Relaxed structures: Ge3Si

One point defect at a time was put into Ge3Si: Ge-on-Si antisite; Ge vacancy (site 3 of 3). The perfect cell has 32 atoms. Its lattice was held, and the atoms relaxed.

A neutral Ge-on-Si antisite in Ge3Si (P21/m), 32-atom cell, relaxed in r2SCAN (VASP):
32
Lattice="-6.5233 0 -6.8343 6.5247 0 -6.8356 6.524 -7.9047 -0.0006" pbc="T T T"
Si 0.393 -0.99 -13.132
Ge -0.401 -0.982 -10.859
Ge 3.656 -4.94 -10.828
Ge 6.11 -4.94 -10.819
Ge 2.857 -6.919 -9.669
Ge 9.381 -6.917 -9.676
Ge 0.4 -2.956 -9.658
Ge 2.857 -2.962 -9.669
Ge 6.925 -6.92 -9.645
Ge 3.723 -6.921 -7.394
Si 6.14 -6.918 -7.369
Ge 10.227 -6.922 -7.396
Ge -2.821 -2.959 -7.395
Ge 3.723 -2.96 -7.394
Si 6.14 -2.963 -7.369
Si -0.406 -2.934 -7.393
Ge 0.393 -4.94 -6.301
Ge 2.853 -4.94 -6.277
Si 6.92 -4.94 -6.295
Ge 9.342 -4.94 -6.279
Ge -3.714 -0.984 -6.277
Si 0.392 -0.986 -6.297
Ge 2.81 -0.992 -6.278
Ge 3.675 -4.94 -3.992
Ge 6.132 -4.94 -4.016
Ge -2.86 -0.989 -3.999
Ge -0.402 -0.994 -4.024
Ge 3.664 -0.987 -3.999
Ge 6.923 -6.925 -2.824
Ge 0.4 -2.961 -2.809
Ge 2.857 -2.964 -2.841
Si 6.117 -6.946 -0.559

A neutral Ge-on-Si antisite in Ge3Si (P21/m), 32-atom cell, relaxed in PBEsol (GPAW):
32
Lattice="-6.5236 0 -6.8533 6.527 0 -6.8565 6.5253 -7.9235 -0.0016" pbc="T T T"
Si 0.392 -0.992 -13.173
Ge 3.657 -4.952 -10.861
Ge 6.114 -4.952 -10.851
Ge -0.399 -0.984 -10.892
Ge 2.86 -6.936 -9.696
Ge 6.927 -6.937 -9.673
Ge 9.386 -6.934 -9.705
Ge 0.4 -2.962 -9.686
Ge 2.86 -2.969 -9.696
Ge 3.725 -6.938 -7.415
Si 6.146 -6.934 -7.389
Ge 10.229 -6.939 -7.418
Ge -2.821 -2.965 -7.415
Ge 3.725 -2.966 -7.415
Si 6.146 -2.971 -7.389
Si -0.403 -2.94 -7.414
Ge 0.393 -4.952 -6.319
Ge 2.856 -4.952 -6.297
Si 6.919 -4.952 -6.317
Ge 9.344 -4.952 -6.3
Ge -3.715 -0.986 -6.295
Si 0.39 -0.988 -6.318
Ge 2.811 -0.994 -6.297
Ge 3.676 -4.952 -4.006
Ge 6.135 -4.952 -4.029
Ge -2.861 -0.992 -4.011
Ge -0.401 -0.997 -4.037
Ge 3.664 -0.989 -4.013
Ge 6.924 -6.943 -2.832
Ge 0.4 -2.967 -2.816
Ge 2.859 -2.97 -2.848
Si 6.12 -6.965 -0.56

A neutral Ge vacancy (site 3 of 3) in Ge3Si (P21/m), 32-atom cell, relaxed in r2SCAN (VASP):
31
Lattice="-6.5233 0 -6.8343 6.5247 0 -6.8356 6.524 -7.9047 -0.0006" pbc="T T T"
Si 0.403 -0.998 -13.138
Ge 6.092 -4.94 -10.852
Ge 3.65 -4.94 -10.835
Ge -0.369 -0.982 -10.846
Ge 6.992 -6.89 -9.66
Ge 0.356 -3.015 -9.661
Ge 2.816 -6.906 -9.627
Ge 2.816 -2.975 -9.627
Ge 10.242 -6.868 -7.489
Ge -2.806 -3.013 -7.488
Si 6.15 -6.897 -7.375
Si -0.378 -2.972 -7.361
Si 6.15 -2.984 -7.375
Ge 3.713 -6.859 -7.317
Ge 3.713 -3.022 -7.317
Si 0.422 -4.94 -6.274
Ge 9.307 -4.94 -6.284
Ge -3.692 -1.018 -6.322
Si 0.402 -0.978 -6.303
Ge 2.832 -0.959 -6.323
Si 6.866 -4.94 -6.217
Ge 2.854 -4.94 -5.959
Ge 5.808 -4.94 -3.982
Ge -2.843 -0.964 -3.998
Ge -0.37 -0.994 -4.011
Ge 3.681 -1.012 -3.999
Ge 2.959 -6.677 -3.039
Ge 2.959 -3.204 -3.039
Ge 6.88 -6.866 -2.826
Ge 0.467 -2.99 -2.825
Si 6.146 -6.909 -0.526

A neutral Ge vacancy (site 3 of 3) in Ge3Si (P21/m), 32-atom cell, relaxed in PBEsol (GPAW):
31
Lattice="-6.5236 0 -6.8533 6.527 0 -6.8565 6.5253 -7.9235 -0.0016" pbc="T T T"
Si 0.401 -1.002 -13.177
Ge 3.651 -4.952 -10.87
Ge 6.1 -4.952 -10.88
Ge -0.37 -0.976 -10.873
Ge 2.807 -6.92 -9.65
Ge 7.03 -6.901 -9.691
Ge 0.333 -3.034 -9.693
Ge 2.807 -2.984 -9.65
Ge 10.238 -6.878 -7.532
Ge -2.813 -3.027 -7.529
Si 6.155 -6.913 -7.404
Si -0.374 -2.986 -7.371
Si 6.155 -2.991 -7.404
Ge 3.709 -6.861 -7.329
Ge 3.709 -3.043 -7.329
Si 0.449 -4.952 -6.281
Ge 9.295 -4.952 -6.307
Ge -3.687 -1.023 -6.342
Si 0.399 -0.979 -6.322
Ge 2.839 -0.958 -6.343
Si 6.843 -4.952 -6.229
Ge 2.901 -4.952 -5.882
Ge 5.713 -4.952 -4
Ge -2.856 -0.956 -3.999
Ge -0.372 -1.005 -4.018
Ge 3.67 -1.025 -4.001
Ge 3.013 -6.601 -3.106
Ge 3.013 -3.304 -3.106
Ge 6.856 -6.871 -2.84
Ge 0.503 -3.003 -2.835
Si 6.15 -6.919 -0.518
